Relaxed structures: LiAg2

Films of LiAg2 with (0001) faces were cut to different thicknesses. Each has the bulk's composition, and bare surfaces. Indices refer to the conventional cell of the ordered crystal (P-3m1). On the cubic axes of the simpler crystal in which Li and Ag aren't told apart, (0001) is of the type {111}. The in-plane lattice was held at the bulk's, and all atoms relaxed.

The (0001) surface of LiAg2 (P-3m1), 6.9 Å film, relaxed in PBE (Quantum ESPRESSO):
3
Lattice="2.926 0 0 -1.463 2.534 0 0 0 17.4159" pbc="T T F"
Ag 0 1.689 6.561
Li 0 0 8.708
Ag 1.463 0.845 10.855

The (0001) surface of LiAg2 (P-3m1), 20.6 Å film, relaxed in PBE (Quantum ESPRESSO):
9
Lattice="2.926 0 0 -1.463 2.534 0 0 0 31.1479" pbc="T T F"
Ag 0 1.689 6.553
Li 0 0 8.715
Ag 1.463 0.845 10.9
Ag 0 1.689 13.358
Li 0 0 15.574
Ag 1.463 0.845 17.789
Ag 0 1.689 20.248
Li 0 0 22.433
Ag 1.463 0.845 24.595
